Relaxed structures: Sc4YAl2N7

Hydrostatic pressure was applied to Sc4YAl2N7. The atoms and the lattice relaxed at each pressure.

Sc4YAl2N7 (R3m), at 4 GPa, relaxed in PBE (VASP):
{"group": "R3m", "cell": {"a": 3.141, "c": 53.549}, "sites": [["Al", "3a", 0, 0, 0.4313], ["Al", "3a", 0, 0, 0.8553], ["N", "3a", 0, 0, 0.0771], ["N", "3a", 0, 0, 0.2095], ["N", "3a", 0, 0, 0.3618], ["N", "3a", 0, 0, 0.501], ["N", "3a", 0, 0, 0.6401], ["N", "3a", 0, 0, 0.7857], ["N", "3a", 0, 0, 0.9248], ["Sc", "3a", 0, 0, 0.1433], ["Sc", "3a", 0, 0, 0.2825], ["Sc", "3a", 0, 0, 0.5671], ["Sc", "3a", 0, 0, 0.7195], ["Y", "3a", 0, 0, 0.001]]}

Sc4YAl2N7 (R3m), at 8 GPa, relaxed in PBE (VASP):
{"group": "R3m", "cell": {"a": 3.122, "c": 53.243}, "sites": [["Al", "3a", 0, 0, 0.1448], ["Al", "3a", 0, 0, 0.5686], ["N", "3a", 0, 0, 0.0752], ["N", "3a", 0, 0, 0.2144], ["N", "3a", 0, 0, 0.3599], ["N", "3a", 0, 0, 0.499], ["N", "3a", 0, 0, 0.6381], ["N", "3a", 0, 0, 0.7906], ["N", "3a", 0, 0, 0.9228], ["Sc", "3a", 0, 0, 0.2804], ["Sc", "3a", 0, 0, 0.433], ["Sc", "3a", 0, 0, 0.7176], ["Sc", "3a", 0, 0, 0.8567], ["Y", "3a", 0, 0, 0.999]]}

Sc4YAl2N7 (R3m), at 12 GPa, relaxed in PBE (VASP):
{"group": "R3m", "cell": {"a": 3.104, "c": 52.958}, "sites": [["Al", "3a", 0, 0, 0.4314], ["Al", "3a", 0, 0, 0.8552], ["N", "3a", 0, 0, 0.0773], ["N", "3a", 0, 0, 0.2094], ["N", "3a", 0, 0, 0.362], ["N", "3a", 0, 0, 0.501], ["N", "3a", 0, 0, 0.64], ["N", "3a", 0, 0, 0.7856], ["N", "3a", 0, 0, 0.9247], ["Sc", "3a", 0, 0, 0.1433], ["Sc", "3a", 0, 0, 0.2824], ["Sc", "3a", 0, 0, 0.567], ["Sc", "3a", 0, 0, 0.7197], ["Y", "3a", 0, 0, 0.001]]}

Sc4YAl2N7 (R3m), at 16 GPa, relaxed in PBE (VASP):
{"group": "R3m", "cell": {"a": 3.087, "c": 52.691}, "sites": [["Al", "3a", 0, 0, 0.4314], ["Al", "3a", 0, 0, 0.8552], ["N", "3a", 0, 0, 0.0774], ["N", "3a", 0, 0, 0.2093], ["N", "3a", 0, 0, 0.3621], ["N", "3a", 0, 0, 0.501], ["N", "3a", 0, 0, 0.64], ["N", "3a", 0, 0, 0.7856], ["N", "3a", 0, 0, 0.9247], ["Sc", "3a", 0, 0, 0.1433], ["Sc", "3a", 0, 0, 0.2823], ["Sc", "3a", 0, 0, 0.5669], ["Sc", "3a", 0, 0, 0.7197], ["Y", "3a", 0, 0, 0.001]]}
